Relaxed structures: CoPt3Ni2Si3

A uniaxial stress strained CoPt3Ni2Si3 along [001]. Positive strain is tensile. Indices refer to the conventional cell of the ordered crystal (Imm2). The atoms and the rest of the lattice relaxed, so that the only stress is the imposed one.

CoPt3Ni2Si3 (Imm2), unstable to distortion according to a learned potential, relaxed in HSE06:
{"group": "Imm2", "cell": {"a": 2.856, "b": 4.245, "c": 19.693}, "sites": [["Co", "2a", 0, 0, 0.3152], ["Ni", "2a", 0, 0, 0.0062], ["Ni", "2a", 0, 0, 0.6826], ["Pt", "2b", 0, 0.5, 0.0729], ["Pt", "2b", 0, 0.5, 0.3905], ["Pt", "2b", 0, 0.5, 0.9321], ["Si", "2b", 0, 0.5, 0.27], ["Si", "2b", 0, 0.5, 0.5998], ["Si", "2b", 0, 0.5, 0.7308]]}

CoPt3Ni2Si3 (Imm2), unstable to distortion according to a learned potential, relaxed in HISS:
{"group": "Imm2", "cell": {"a": 2.842, "b": 4.218, "c": 19.659}, "sites": [["Co", "2a", 0, 0, 0.3147], ["Ni", "2a", 0, 0, 0.0064], ["Ni", "2a", 0, 0, 0.6826], ["Pt", "2b", 0, 0.5, 0.073], ["Pt", "2b", 0, 0.5, 0.39], ["Pt", "2b", 0, 0.5, 0.9321], ["Si", "2b", 0, 0.5, 0.2699], ["Si", "2b", 0, 0.5, 0.6001], ["Si", "2b", 0, 0.5, 0.7312]]}

CoPt3Ni2Si3 (Imm2), +0.5% uniaxial strain along [001], relaxed in r2SCAN:
{"group": "Imm2", "cell": {"a": 2.861, "b": 4.254, "c": 19.79}, "sites": [["Co", "2b", 0, 0.5, 0.3162], ["Ni", "2b", 0, 0.5, 0.0051], ["Ni", "2b", 0, 0.5, 0.6823], ["Pt", "2a", 0, 0, 0.0735], ["Pt", "2a", 0, 0, 0.3907], ["Pt", "2a", 0, 0, 0.9321], ["Si", "2a", 0, 0, 0.2694], ["Si", "2a", 0, 0, 0.5995], ["Si", "2a", 0, 0, 0.7311]]}

CoPt3Ni2Si3 (Imm2), +0.5% uniaxial strain along [001], relaxed in PBEsol:
{"group": "Imm2", "cell": {"a": 2.801, "b": 4.263, "c": 19.872}, "sites": [["Co", "2a", 0, 0, 0.3168], ["Ni", "2a", 0, 0, 0.0045], ["Ni", "2a", 0, 0, 0.6822], ["Pt", "2b", 0, 0.5, 0.0726], ["Pt", "2b", 0, 0.5, 0.3906], ["Pt", "2b", 0, 0.5, 0.9328], ["Si", "2b", 0, 0.5, 0.2706], ["Si", "2b", 0, 0.5, 0.5998], ["Si", "2b", 0, 0.5, 0.7301]]}

CoPt3Ni2Si3 (Imm2), +0.5% uniaxial strain along [001], relaxed in HSE06:
{"group": "Imm2", "cell": {"a": 2.846, "b": 4.24, "c": 19.787}, "sites": [["Co", "2a", 0, 0, 0.3151], ["Ni", "2a", 0, 0, 0.006], ["Ni", "2a", 0, 0, 0.6827], ["Pt", "2b", 0, 0.5, 0.073], ["Pt", "2b", 0, 0.5, 0.3901], ["Pt", "2b", 0, 0.5, 0.9323], ["Si", "2b", 0, 0.5, 0.2701], ["Si", "2b", 0, 0.5, 0.5998], ["Si", "2b", 0, 0.5, 0.7308]]}

CoPt3Ni2Si3 (Imm2), +0.5% uniaxial strain along [001], relaxed in HISS:
{"group": "Imm2", "cell": {"a": 2.831, "b": 4.213, "c": 19.761}, "sites": [["Co", "2a", 0, 0, 0.3146], ["Ni", "2a", 0, 0, 0.0063], ["Ni", "2a", 0, 0, 0.6827], ["Pt", "2b", 0, 0.5, 0.0731], ["Pt", "2b", 0, 0.5, 0.3896], ["Pt", "2b", 0, 0.5, 0.9325], ["Si", "2b", 0, 0.5, 0.2699], ["Si", "2b", 0, 0.5, 0.6002], ["Si", "2b", 0, 0.5, 0.7311]]}

CoPt3Ni2Si3 (Imm2), +1% uniaxial strain along [001], relaxed in r2SCAN:
{"group": "Imm2", "cell": {"a": 2.851, "b": 4.25, "c": 19.889}, "sites": [["Co", "2b", 0, 0.5, 0.3162], ["Ni", "2b", 0, 0.5, 0.0049], ["Ni", "2b", 0, 0.5, 0.6825], ["Pt", "2a", 0, 0, 0.0736], ["Pt", "2a", 0, 0, 0.3904], ["Pt", "2a", 0, 0, 0.9324], ["Si", "2a", 0, 0, 0.2695], ["Si", "2a", 0, 0, 0.5994], ["Si", "2a", 0, 0, 0.7311]]}

CoPt3Ni2Si3 (Imm2), +1% uniaxial strain along [001], relaxed in PBEsol:
{"group": "Imm2", "cell": {"a": 2.794, "b": 4.256, "c": 19.971}, "sites": [["Co", "2b", 0, 0.5, 0.3168], ["Ni", "2b", 0, 0.5, 0.0042], ["Ni", "2b", 0, 0.5, 0.6823], ["Pt", "2a", 0, 0, 0.0727], ["Pt", "2a", 0, 0, 0.3904], ["Pt", "2a", 0, 0, 0.933], ["Si", "2a", 0, 0, 0.2707], ["Si", "2a", 0, 0, 0.5997], ["Si", "2a", 0, 0, 0.7302]]}

CoPt3Ni2Si3 (Imm2), +1% uniaxial strain along [001], relaxed in HSE06:
{"group": "Imm2", "cell": {"a": 2.836, "b": 4.236, "c": 19.885}, "sites": [["Co", "2a", 0, 0, 0.3151], ["Ni", "2a", 0, 0, 0.0058], ["Ni", "2a", 0, 0, 0.6828], ["Pt", "2b", 0, 0.5, 0.0731], ["Pt", "2b", 0, 0.5, 0.3898], ["Pt", "2b", 0, 0.5, 0.9326], ["Si", "2b", 0, 0.5, 0.2702], ["Si", "2b", 0, 0.5, 0.5997], ["Si", "2b", 0, 0.5, 0.7308]]}

CoPt3Ni2Si3 (Imm2), +1% uniaxial strain along [001], relaxed in HISS:
{"group": "Imm2", "cell": {"a": 2.821, "b": 4.208, "c": 19.859}, "sites": [["Co", "2b", 0, 0.5, 0.3146], ["Ni", "2b", 0, 0.5, 0.0061], ["Ni", "2b", 0, 0.5, 0.6828], ["Pt", "2a", 0, 0, 0.0732], ["Pt", "2a", 0, 0, 0.3892], ["Pt", "2a", 0, 0, 0.9328], ["Si", "2a", 0, 0, 0.27], ["Si", "2a", 0, 0, 0.6002], ["Si", "2a", 0, 0, 0.7311]]}

CoPt3Ni2Si3 (Imm2), +1.5% uniaxial strain along [001], relaxed in r2SCAN:
{"group": "Imm2", "cell": {"a": 2.843, "b": 4.244, "c": 19.987}, "sites": [["Co", "2b", 0, 0.5, 0.3162], ["Ni", "2b", 0, 0.5, 0.0047], ["Ni", "2b", 0, 0.5, 0.6826], ["Pt", "2a", 0, 0, 0.0738], ["Pt", "2a", 0, 0, 0.3901], ["Pt", "2a", 0, 0, 0.9326], ["Si", "2a", 0, 0, 0.2695], ["Si", "2a", 0, 0, 0.5993], ["Si", "2a", 0, 0, 0.7312]]}

CoPt3Ni2Si3 (Imm2), +1.5% uniaxial strain along [001], relaxed in PBEsol:
{"group": "Imm2", "cell": {"a": 2.788, "b": 4.249, "c": 20.07}, "sites": [["Co", "2a", 0, 0, 0.3168], ["Ni", "2a", 0, 0, 0.004], ["Ni", "2a", 0, 0, 0.6824], ["Pt", "2b", 0, 0.5, 0.0729], ["Pt", "2b", 0, 0.5, 0.3902], ["Pt", "2b", 0, 0.5, 0.9332], ["Si", "2b", 0, 0.5, 0.2707], ["Si", "2b", 0, 0.5, 0.5996], ["Si", "2b", 0, 0.5, 0.7303]]}

CoPt3Ni2Si3 (Imm2), +1.5% uniaxial strain along [001], relaxed in HSE06:
{"group": "Imm2", "cell": {"a": 2.827, "b": 4.231, "c": 19.984}, "sites": [["Co", "2a", 0, 0, 0.315], ["Ni", "2a", 0, 0, 0.0057], ["Ni", "2a", 0, 0, 0.683], ["Pt", "2b", 0, 0.5, 0.0733], ["Pt", "2b", 0, 0.5, 0.3895], ["Pt", "2b", 0, 0.5, 0.9329], ["Si", "2b", 0, 0.5, 0.2702], ["Si", "2b", 0, 0.5, 0.5997], ["Si", "2b", 0, 0.5, 0.7308]]}

CoPt3Ni2Si3 (Imm2), +1.5% uniaxial strain along [001], relaxed in HISS:
{"group": "Imm2", "cell": {"a": 2.811, "b": 4.203, "c": 19.957}, "sites": [["Co", "2a", 0, 0, 0.3145], ["Ni", "2a", 0, 0, 0.006], ["Ni", "2a", 0, 0, 0.6829], ["Pt", "2b", 0, 0.5, 0.0733], ["Pt", "2b", 0, 0.5, 0.3889], ["Pt", "2b", 0, 0.5, 0.9332], ["Si", "2b", 0, 0.5, 0.27], ["Si", "2b", 0, 0.5, 0.6001], ["Si", "2b", 0, 0.5, 0.7312]]}

CoPt3Ni2Si3 (Imm2), +1.5% uniaxial strain along [001], other dimensions held, relaxed in r2SCAN:
{"group": "Imm2", "cell": {"a": 2.872, "b": 4.259, "c": 19.987}, "sites": [["Co", "2a", 0, 0, 0.3162], ["Ni", "2a", 0, 0, 0.0048], ["Ni", "2a", 0, 0, 0.6828], ["Pt", "2b", 0, 0.5, 0.0739], ["Pt", "2b", 0, 0.5, 0.3905], ["Pt", "2b", 0, 0.5, 0.9321], ["Si", "2b", 0, 0.5, 0.2695], ["Si", "2b", 0, 0.5, 0.5988], ["Si", "2b", 0, 0.5, 0.7315]]}

CoPt3Ni2Si3 (Imm2), +1.5% uniaxial strain along [001], other dimensions held, relaxed in PBEsol:
{"group": "Imm2", "cell": {"a": 2.808, "b": 4.27, "c": 20.07}, "sites": [["Co", "2b", 0, 0.5, 0.3168], ["Ni", "2b", 0, 0.5, 0.0041], ["Ni", "2b", 0, 0.5, 0.6826], ["Pt", "2a", 0, 0, 0.073], ["Pt", "2a", 0, 0, 0.3904], ["Pt", "2a", 0, 0, 0.9328], ["Si", "2a", 0, 0, 0.2708], ["Si", "2a", 0, 0, 0.5992], ["Si", "2a", 0, 0, 0.7304]]}

CoPt3Ni2Si3 (Imm2), +1.5% uniaxial strain along [001], other dimensions held, relaxed in HSE06:
{"group": "Imm2", "cell": {"a": 2.857, "b": 4.244, "c": 19.984}, "sites": [["Co", "2a", 0, 0, 0.315], ["Ni", "2a", 0, 0, 0.0058], ["Ni", "2a", 0, 0, 0.6831], ["Pt", "2b", 0, 0.5, 0.0734], ["Pt", "2b", 0, 0.5, 0.3899], ["Pt", "2b", 0, 0.5, 0.9323], ["Si", "2b", 0, 0.5, 0.2702], ["Si", "2b", 0, 0.5, 0.5992], ["Si", "2b", 0, 0.5, 0.7312]]}

CoPt3Ni2Si3 (Imm2), +1.5% uniaxial strain along [001], other dimensions held, relaxed in HISS:
{"group": "Imm2", "cell": {"a": 2.841, "b": 4.219, "c": 19.957}, "sites": [["Co", "2b", 0, 0.5, 0.3144], ["Ni", "2b", 0, 0.5, 0.006], ["Ni", "2b", 0, 0.5, 0.6832], ["Pt", "2a", 0, 0, 0.0735], ["Pt", "2a", 0, 0, 0.3893], ["Pt", "2a", 0, 0, 0.9324], ["Si", "2a", 0, 0, 0.2701], ["Si", "2a", 0, 0, 0.5995], ["Si", "2a", 0, 0, 0.7316]]}
